Computed properties of Ba3B2As4 (P212121)

Ba3B2As4 was modelled from Ba3B2N4 (P212121) by replacing N by As.

PBEsol: plane-wave DFT (our DFT code), gave the structure
PBE0@PBE: hybrid DFT (GPAW), at the PBEsol geometry
PET-OMat-S: machine-learned potential, relaxed for itself

Computing times, on virtual CPUs of a shared Intel Xeon (Granite Rapids) server
Method | k-points | One run
PBEsol (our DFT code) | 5×2×1 | 4.1 min on 2 CPUs
PBE0@PBE (GPAW) | 3×1×1 | not given
PET-OMat-S | n/a | under 1 s on 1 CPU
One run is the wall time to compute the 36-atom cell from scratch, at fixed geometry with those k-points, plus any analysis of its bands, orbitals and charges, which differs between methods.

The PBE0@PBE k-mesh misses a band edge, which was reached by a step of 0.10 eV along the PBEsol bands.

{"space_group": "P212121 (No. 19)", "abc_angstrom": [4.766, 13.498, 16.887], "angles": [90, 90, 90], "sites": [["B", "4a", 0.3854, 0.0079, 0.984], ["B", "4a", 0.2694, 0.1334, 0.2385], ["As", "4a", 0.1785, 0.0035, 0.2116], ["As", "4a", 0.4086, 0.3915, 0.4987], ["As", "4a", 0.7712, 0.3632, 0.0382], ["As", "4a", 0.4177, 0.2602, 0.2522], ["Ba", "4a", 0.3269, 0.4743, 0.1544], ["Ba", "4a", 0.7494, 0.1372, 0.104], ["Ba", "4a", 0.0832, 0.8041, 0.1174]]}

Band gap (eV): PBEsol gives 1.33, PBE0@PBE gives 2.61
Formation energy (eV/atom): PBEsol gives −0.564, PET-OMat-S gives −0.576
Volume per atom (Å³): PBEsol gives 30.17, PET-OMat-S gives 32.61
Highest TO phonon at Γ (cm⁻¹): PBEsol gives 1017, PET-OMat-S gives 1007

In PBEsol the gap is indirect; the valence edge is mainly As p; the conduction edge is mainly Ba d and B p.

At 0 K, PBEsol finds a vibration that is very soft or unstable.